Relaxed structures from a DFT study of interstitial Cr in TiO2 (P42/mnm)

They can include metastable forms and reference structures, such as a clean host or a free molecule. Learned potentials proposed many of the starting structures, and made any amorphous part.

A periodic cell (CrO52Ti26, charge +1, net moment 1 μB), relaxed in DD-RSH-CAM:
79
Lattice="9.1927 0 -2.9531 0 4.5963 -8.8593 4.5963 9.1927 0" pbc="T T T"
Ti 6.845 6.985 -10.364
O 10.145 12.91 -10.385
O 8.212 5.501 -10.277
O 10.118 8.328 -10.322
O 8.326 9.998 -10.344
Ti 11.5 11.392 -10.281
Ti 4.916 4.527 -8.866
Cr 2.282 4.579 -8.852
Ti 9.288 4.66 -8.858
O 5.993 6.036 -8.857
O 10.59 6.04 -8.853
O 7.788 7.801 -8.86
O 5.939 10.598 -8.855
O 7.986 12.267 -8.855
O 12.408 12.352 -8.868
O 1.296 6.173 -8.849
O 3.204 7.807 -8.85
Ti 4.63 9.242 -8.846
Ti 9.157 9.18 -8.832
O 10.6 10.608 -8.836
O 0.957 3.886 -7.519
O 3.549 5.353 -7.511
O 8.306 5.496 -7.405
Ti 6.923 6.928 -7.359
O 5.501 8.332 -7.366
O 10.12 8.293 -7.365
O 3.697 10.07 -7.355
Ti 6.903 11.403 -7.366
Ti 11.594 11.468 -7.377
O 5.552 3.732 -7.33
Ti 11.507 6.926 -7.34
Ti 2.283 7.068 -7.35
O 8.334 9.988 -7.349
O 12.894 10.069 -7.329
O 3.191 3.172 -5.857
O 7.787 3.194 -5.896
Ti 4.497 4.551 -5.915
Ti 9.125 4.581 -5.932
O 5.955 6.03 -5.947
O 10.583 6.017 -5.907
O 3.218 7.781 -5.888
O 7.782 7.761 -5.909
Ti 4.661 9.189 -5.875
Ti 9.237 9.2 -5.906
O 10.582 10.605 -5.906
O 5.959 10.559 -5.78
O 5.443 3.708 -4.469
O 10.09 3.749 -4.457
O 3.671 5.48 -4.454
Ti 6.837 6.857 -4.468
O 12.795 10.084 -4.462
Ti 2.284 2.273 -4.422
Ti 6.762 2.323 -4.414
O 0.887 3.728 -4.442
O 8.282 5.475 -4.437
Ti 11.432 6.849 -4.448
O 5.472 8.293 -4.379
O 10.066 8.285 -4.388
O 8.297 10.071 -4.409
O 5.944 5.96 -3.055
O 7.77 3.187 -2.966
Ti 9.156 4.631 -2.953
Ti 4.578 4.67 -2.962
O 7.786 7.759 -3.003
Ti 9.081 9.112 -2.977
O 1.386 1.432 -2.92
O 5.957 1.448 -2.929
O 3.195 3.182 -2.94
O 10.587 5.98 -2.941
O 3.211 7.757 -2.909
O 12.346 7.761 -2.946
Ti 4.648 9.226 -2.91
Ti 13.396 9.242 -2.935
Ti 2.279 2.477 -1.494
O 5.483 3.742 -1.478
O 3.68 5.479 -1.478
Ti 6.899 6.816 -1.484
O 3.55 0.754 -1.331
O 5.554 8.481 -1.324

A periodic cell (CrO52Ti26), relaxed in DD-RSH-CAM:
79
Lattice="9.1927 0 -2.9531 0 4.5963 -8.8593 4.5963 9.1927 0" pbc="T T T"
O 10.157 12.906 -10.382
O 8.233 5.486 -10.276
Ti 6.865 6.956 -10.336
O 10.101 8.341 -10.313
O 8.293 10.037 -10.348
Ti 11.515 11.427 -10.331
Ti 4.839 4.523 -8.859
O 1.211 6.18 -8.857
O 3.221 7.753 -8.855
O 7.788 7.794 -8.852
Ti 4.602 9.2 -8.851
Ti 9.172 9.205 -8.868
O 5.978 10.63 -8.852
O 8.013 12.189 -8.853
O 12.426 12.364 -8.864
Cr 2.292 4.567 -8.85
Ti 9.208 4.608 -8.821
O 6.005 6.028 -8.848
O 10.592 6.024 -8.836
O 10.601 10.624 -8.845
O 3.609 5.369 -7.452
O 0.976 3.822 -7.441
O 8.305 5.491 -7.389
Ti 2.306 6.883 -7.39
Ti 11.492 6.938 -7.403
O 5.505 8.321 -7.376
O 10.104 8.311 -7.372
O 8.297 10.037 -7.356
O 3.705 10.063 -7.374
O 12.91 10.077 -7.36
Ti 6.895 11.526 -7.392
Ti 11.563 11.459 -7.372
O 5.565 3.726 -7.331
Ti 6.944 6.9 -7.35
O 3.207 3.181 -5.885
O 7.797 3.18 -5.889
Ti 4.583 4.596 -5.893
Ti 9.207 4.587 -5.864
O 5.973 6.019 -5.92
O 10.594 6.018 -5.899
O 3.209 7.78 -5.89
O 7.794 7.77 -5.9
Ti 4.661 9.172 -5.901
Ti 9.185 9.21 -5.932
O 5.994 10.604 -5.884
O 10.591 10.61 -5.91
Ti 11.451 6.9 -4.452
O 12.822 10.07 -4.468
Ti 2.296 2.3 -4.43
Ti 6.831 2.332 -4.431
O 0.894 3.716 -4.424
O 5.477 3.715 -4.439
O 10.098 3.748 -4.443
O 3.704 5.489 -4.429
O 8.287 5.477 -4.427
Ti 6.895 6.847 -4.399
O 5.491 8.302 -4.416
O 10.085 8.3 -4.408
O 8.303 10.076 -4.421
O 1.395 1.418 -2.954
O 3.2 3.187 -2.955
O 7.789 3.165 -2.955
O 5.987 6.009 -2.961
O 7.799 7.767 -2.966
O 12.382 7.764 -2.951
Ti 9.171 9.177 -2.978
Ti 8.957 0.078 -2.938
O 5.96 1.429 -2.932
Ti 4.545 4.628 -2.94
Ti 9.214 4.582 -2.921
O 10.601 5.995 -2.945
O 3.22 7.772 -2.925
Ti 4.619 9.197 -2.949
Ti 2.308 2.284 -1.469
O 5.493 3.729 -1.472
O 3.692 5.471 -1.469
Ti 6.897 6.916 -1.45
O 3.61 0.772 -1.397
O 5.576 8.416 -1.4

A periodic cell (CrO52Ti26), relaxed in DD-RSH-CAM:
79
Lattice="9.1927 0 -2.9531 0 4.5963 -8.8593 4.5963 9.1927 0" pbc="T T T"
Ti 6.856 6.978 -10.398
O 10.153 12.869 -10.365
O 8.234 5.473 -10.279
O 10.062 8.397 -10.309
O 8.27 10.076 -10.327
Ti 11.518 11.404 -10.285
Cr 2.309 4.614 -8.85
Ti 4.975 4.552 -8.853
O 1.198 6.118 -8.851
O 3.243 7.793 -8.856
Ti 4.554 9.157 -8.863
O 5.977 10.584 -8.854
O 12.432 12.35 -8.888
Ti 9.269 4.66 -8.824
O 6.03 6.025 -8.825
O 10.591 6.032 -8.8
O 7.784 7.813 -8.842
Ti 9.207 9.156 -8.85
O 10.608 10.602 -8.85
O 7.894 12.219 -8.848
O 1.039 3.84 -7.516
O 3.63 5.316 -7.525
O 8.321 5.515 -7.419
Ti 6.953 6.948 -7.357
Ti 2.288 6.972 -7.36
O 5.502 8.314 -7.369
O 10.084 8.302 -7.372
O 3.7 10.049 -7.367
Ti 6.907 11.317 -7.357
Ti 11.593 11.462 -7.356
O 5.579 3.708 -7.336
Ti 11.514 6.932 -7.341
O 8.27 10.036 -7.346
O 12.943 10.079 -7.335
O 7.835 3.221 -5.981
O 10.567 10.57 -6.005
O 3.203 3.164 -5.929
Ti 4.557 4.585 -5.911
Ti 9.137 4.584 -5.893
O 5.968 6.033 -5.931
O 10.596 6.038 -5.891
O 7.789 7.769 -5.884
Ti 4.599 9.118 -5.892
Ti 9.276 9.237 -5.876
O 5.988 10.609 -5.905
O 3.245 7.832 -5.79
O 5.459 3.751 -4.467
O 3.695 5.505 -4.462
O 12.834 10.049 -4.463
Ti 2.307 2.327 -4.433
Ti 6.83 2.329 -4.426
O 0.903 3.733 -4.448
O 10.041 3.797 -4.449
O 8.25 5.49 -4.434
Ti 6.896 6.883 -4.45
Ti 11.456 6.858 -4.44
O 5.517 8.315 -4.396
O 10.08 8.313 -4.39
O 8.306 10.075 -4.409
O 3.223 3.233 -3.06
O 1.395 1.428 -2.995
Ti 4.528 4.6 -2.977
Ti 9.2 4.591 -2.96
O 5.963 6.012 -2.95
Ti 8.869 0.058 -2.931
O 7.815 3.214 -2.87
O 10.597 5.998 -2.946
O 7.783 7.748 -2.945
O 3.232 7.773 -2.903
O 12.383 7.758 -2.947
Ti 4.672 9.229 -2.947
Ti 9.142 9.178 -2.94
O 5.911 1.394 -2.824
Ti 2.279 2.38 -1.482
O 5.476 3.729 -1.487
O 3.677 5.467 -1.476
Ti 6.904 6.742 -1.514
O 3.624 0.71 -1.32
O 5.64 8.432 -1.332

A periodic cell (CrO52Ti26, charge +6), relaxed in HSE06:
79
Lattice="9.1927 0 -2.9531 0 4.5963 -8.8593 4.5963 9.1927 0" pbc="T T T"
O 10.125 12.899 -10.39
O 8.317 5.392 -10.34
Ti 9.618 6.747 -10.349
Ti 6.649 6.981 -10.331
O 10.103 8.489 -10.341
O 8.244 10.124 -10.338
Ti 11.49 11.422 -10.319
Ti 4.728 4.477 -8.993
O 7.974 7.649 -8.972
O 1.217 5.983 -8.864
O 10.422 5.988 -8.872
Ti 4.667 9.543 -8.947
O 6.051 10.656 -8.857
O 12.384 12.317 -8.859
O 7.847 12.437 -8.867
Ti 9.218 4.305 -8.827
O 5.999 6.028 -8.839
Ti 9.181 9.323 -8.845
O 10.569 10.629 -8.848
O 3.241 7.788 -8.712
O 5.517 3.71 -7.38
O 8.309 5.355 -7.38
O 3.798 5.623 -7.382
Ti 7.187 6.722 -7.437
Ti 11.338 6.745 -7.355
Cr 3.959 7.23 -7.388
O 5.398 8.169 -7.399
O 10.108 8.308 -7.417
O 3.746 10.125 -7.377
O 8.3 10.096 -7.375
O 12.905 10.102 -7.366
Ti 7.071 11.612 -7.411
O 5.514 12.82 -7.4
Ti 11.421 11.486 -7.304
O 3.243 7.781 -6.061
O 6.019 6.006 -5.952
O 7.814 7.77 -5.96
Ti 9.228 9.142 -5.953
O 7.8 3.141 -5.87
O 3.263 3.239 -5.909
O 10.566 5.972 -5.937
O 10.602 10.595 -5.881
O 6.077 10.657 -5.911
Ti 9.191 4.43 -5.828
Ti 4.799 4.488 -5.785
Ti 4.726 9.517 -5.809
O 3.697 5.472 -4.47
O 8.277 5.463 -4.47
Ti 6.834 6.933 -4.519
O 5.47 8.321 -4.496
O 12.853 9.974 -4.451
O 8.312 10.1 -4.459
Ti 7.029 2.145 -4.373
Ti 2.44 2.358 -4.396
O 0.941 3.643 -4.402
O 5.544 3.729 -4.351
O 10.106 3.698 -4.388
Ti 11.365 6.955 -4.413
O 10.082 8.313 -4.438
O 5.972 1.438 -2.952
Ti 4.512 4.656 -2.976
Ti 9.114 4.739 -2.981
O 5.991 6.047 -2.984
O 10.562 6.025 -2.968
O 3.146 7.741 -3.024
O 12.37 7.721 -2.971
O 7.794 7.812 -3.004
Ti 4.482 9.019 -2.995
Ti 9.1 9.264 -2.997
O 1.433 1.387 -2.944
O 3.194 3.184 -2.894
O 7.962 3.05 -2.83
Ti 6.925 6.92 -1.612
Ti 2.16 2.152 -1.535
O 3.683 5.543 -1.496
O 5.491 8.266 -1.524
O 3.715 0.889 -1.442
O 5.472 3.782 -1.435
Ti 4.592 8.953 -0.049

A periodic cell (CrO52Ti26, charge +3, net moment 3 μB), relaxed in HSE06:
79
Lattice="9.1927 0 -2.9531 0 4.5963 -8.8593 4.5963 9.1927 0" pbc="T T T"
Ti 11.446 11.543 -10.363
O 8.307 5.487 -10.325
O 10.116 8.303 -10.319
O 8.301 10.053 -10.346
O 10.092 12.927 -10.347
Ti 6.945 6.851 -10.247
Ti 0.137 4.61 -8.888
Ti 9.179 4.634 -8.886
O 6.027 10.6 -8.878
O 10.579 10.611 -8.876
O 7.805 12.374 -8.87
O 12.362 12.386 -8.895
Ti 4.612 4.56 -8.821
O 1.41 6.02 -8.847
O 6.027 5.998 -8.811
O 10.586 6.009 -8.833
O 3.231 7.76 -8.841
O 7.81 7.773 -8.828
Ti 4.722 9.106 -8.814
Ti 9.207 9.182 -8.836
O 0.92 3.723 -7.375
O 5.487 3.706 -7.377
O 3.682 5.468 -7.374
O 8.296 5.457 -7.359
Ti 2.362 6.899 -7.359
Ti 11.402 6.919 -7.372
O 10.09 8.333 -7.365
O 3.665 10.06 -7.414
O 8.278 10.08 -7.389
O 12.864 10.111 -7.386
Ti 6.852 11.503 -7.397
Ti 11.442 11.526 -7.444
Ti 6.957 6.846 -7.33
O 5.532 8.328 -7.336
O 7.811 3.14 -5.912
O 3.195 3.171 -5.905
Ti 9.163 4.426 -5.929
Ti 4.477 4.581 -5.867
O 5.932 6.025 -5.936
O 3.173 7.781 -5.872
Ti 4.481 9.284 -5.934
Ti 9.203 9.379 -5.908
O 5.967 10.624 -5.911
O 10.569 10.655 -5.909
O 10.472 6.134 -5.761
O 7.916 7.654 -5.754
Ti 2.24 2.272 -4.441
Ti 6.905 2.308 -4.407
O 0.91 3.709 -4.435
O 5.517 3.715 -4.427
O 10.127 3.693 -4.424
O 8.198 5.314 -4.422
O 3.671 5.452 -4.395
Ti 6.519 6.906 -4.409
Cr 9.194 6.896 -4.428
Ti 11.869 6.886 -4.432
O 5.455 8.349 -4.434
O 10.195 8.475 -4.426
O 8.265 10.098 -4.421
O 12.874 10.076 -4.416
O 10.467 6.132 -3.097
O 7.92 7.653 -3.091
Ti 4.609 4.483 -2.96
O 3.253 7.771 -2.995
O 1.386 1.431 -2.947
O 5.983 1.454 -2.932
O 7.823 3.139 -2.938
O 3.216 3.166 -2.944
Ti 9.199 4.431 -2.923
O 5.944 6.02 -2.895
O 12.456 7.765 -2.908
Ti 4.578 9.291 -2.925
Ti 9.226 9.358 -2.911
O 3.693 0.886 -1.457
Ti 2.346 2.319 -1.453
O 5.525 3.68 -1.459
O 3.741 5.441 -1.459
Ti 7.002 6.832 -1.479
O 5.52 8.341 -1.497

A periodic cell (CrO52Ti26, charge +6), relaxed in DD-RSH-CAM:
79
Lattice="9.1927 0 -2.9531 0 4.5963 -8.8593 4.5963 9.1927 0" pbc="T T T"
O 10.121 12.896 -10.384
O 8.333 5.389 -10.341
Ti 9.621 6.737 -10.348
Ti 6.649 6.995 -10.33
O 10.078 8.485 -10.341
O 8.254 10.129 -10.34
Ti 11.49 11.436 -10.32
Ti 4.717 4.484 -8.992
O 7.965 7.644 -8.971
Ti 4.665 9.557 -8.951
O 1.211 5.984 -8.868
O 10.413 5.987 -8.869
O 6.057 10.661 -8.862
O 12.385 12.313 -8.857
O 7.846 12.437 -8.862
Ti 9.225 4.303 -8.825
O 6.013 6.021 -8.848
Ti 9.189 9.325 -8.84
O 10.577 10.627 -8.849
O 3.229 7.79 -8.708
O 5.512 3.71 -7.378
O 8.315 5.344 -7.379
O 3.83 5.643 -7.383
Ti 7.185 6.703 -7.436
Cr 3.939 7.249 -7.391
O 5.374 8.15 -7.397
O 10.099 8.309 -7.416
O 3.759 10.129 -7.378
O 8.305 10.098 -7.376
O 12.91 10.101 -7.364
Ti 7.062 11.61 -7.407
O 5.514 12.818 -7.401
Ti 11.333 6.75 -7.35
Ti 11.421 11.493 -7.31
O 3.23 7.785 -6.072
O 7.809 7.766 -5.971
O 7.795 3.136 -5.864
O 3.262 3.237 -5.91
O 6.039 5.992 -5.945
O 10.57 5.976 -5.934
Ti 9.216 9.147 -5.945
O 10.608 10.594 -5.882
O 6.08 10.659 -5.909
Ti 9.183 4.429 -5.829
Ti 4.787 4.492 -5.787
Ti 4.725 9.523 -5.802
O 3.697 5.476 -4.471
O 8.287 5.462 -4.468
Ti 6.841 6.928 -4.516
O 5.464 8.323 -4.5
O 12.854 9.965 -4.453
O 8.316 10.098 -4.455
Ti 7.021 2.135 -4.374
Ti 2.439 2.354 -4.396
O 0.939 3.642 -4.401
O 5.531 3.729 -4.354
O 10.1 3.694 -4.389
Ti 11.369 6.953 -4.418
O 10.08 8.312 -4.438
Ti 4.522 4.651 -2.985
Ti 9.127 4.741 -2.983
O 10.571 6.024 -2.966
O 5.998 6.05 -2.986
O 3.14 7.74 -3.025
O 12.37 7.719 -2.97
O 7.794 7.812 -3.004
Ti 4.488 9.017 -2.993
Ti 9.113 9.254 -2.995
O 1.439 1.39 -2.947
O 5.975 1.438 -2.947
O 3.191 3.184 -2.896
O 7.953 3.048 -2.825
Ti 6.937 6.921 -1.61
Ti 2.161 2.157 -1.54
O 3.692 5.551 -1.499
O 5.485 8.263 -1.526
O 3.717 0.887 -1.443
O 5.463 3.791 -1.433
Ti 4.591 8.958 -0.054

A periodic cell (CrO52Ti26, charge +3, net moment 3 μB), relaxed in DD-RSH-CAM:
79
Lattice="9.1927 0 -2.9531 0 4.5963 -8.8593 4.5963 9.1927 0" pbc="T T T"
Ti 11.443 11.552 -10.366
O 10.088 12.933 -10.351
O 8.313 5.487 -10.321
O 10.11 8.301 -10.317
O 8.305 10.046 -10.347
Ti 6.938 6.858 -10.242
Ti 0.121 4.613 -8.881
Ti 9.189 4.637 -8.883
O 6.034 10.599 -8.879
O 10.582 10.615 -8.882
O 7.8 12.371 -8.876
O 12.356 12.386 -8.897
Ti 4.603 4.556 -8.822
O 1.415 6.017 -8.844
O 6.032 5.998 -8.81
O 10.591 6.012 -8.827
O 3.226 7.758 -8.839
O 7.808 7.768 -8.821
Ti 4.711 9.098 -8.811
Ti 9.205 9.187 -8.843
Ti 11.452 11.522 -7.45
O 0.915 3.726 -7.377
O 5.481 3.706 -7.381
O 3.686 5.466 -7.373
O 8.301 5.451 -7.354
Ti 2.355 6.892 -7.358
Ti 11.411 6.94 -7.372
O 10.086 8.339 -7.363
O 3.674 10.062 -7.415
O 8.283 10.084 -7.39
O 12.866 10.114 -7.387
Ti 6.853 11.504 -7.397
Ti 6.958 6.836 -7.33
O 5.524 8.326 -7.335
O 7.804 3.141 -5.913
O 3.189 3.175 -5.908
Ti 9.161 4.415 -5.927
Ti 4.489 4.58 -5.874
O 5.938 6.024 -5.926
O 3.167 7.783 -5.872
Ti 4.49 9.29 -5.938
Ti 9.211 9.39 -5.912
O 5.972 10.627 -5.911
O 10.575 10.657 -5.91
O 10.482 6.14 -5.754
O 7.905 7.648 -5.748
Ti 2.251 2.282 -4.441
Ti 6.902 2.306 -4.41
O 0.905 3.707 -4.434
O 5.512 3.706 -4.427
O 10.121 3.677 -4.422
O 8.226 5.304 -4.421
O 3.682 5.449 -4.396
Ti 6.515 6.925 -4.409
Cr 9.193 6.895 -4.427
Ti 11.874 6.866 -4.434
O 5.441 8.354 -4.432
O 10.167 8.485 -4.426
O 8.272 10.113 -4.423
O 12.879 10.084 -4.417
O 10.478 6.138 -3.103
O 7.909 7.647 -3.097
O 1.391 1.431 -2.95
Ti 4.609 4.485 -2.966
O 3.248 7.773 -2.986
O 5.99 1.454 -2.931
O 7.817 3.136 -2.936
O 3.211 3.167 -2.941
Ti 9.19 4.416 -2.925
O 5.95 6.018 -2.904
O 12.45 7.765 -2.918
Ti 4.582 9.294 -2.92
Ti 9.23 9.371 -2.914
O 3.697 0.888 -1.457
Ti 2.341 2.31 -1.453
O 5.523 3.677 -1.457
O 3.755 5.436 -1.461
Ti 6.991 6.823 -1.478
O 5.509 8.344 -1.496
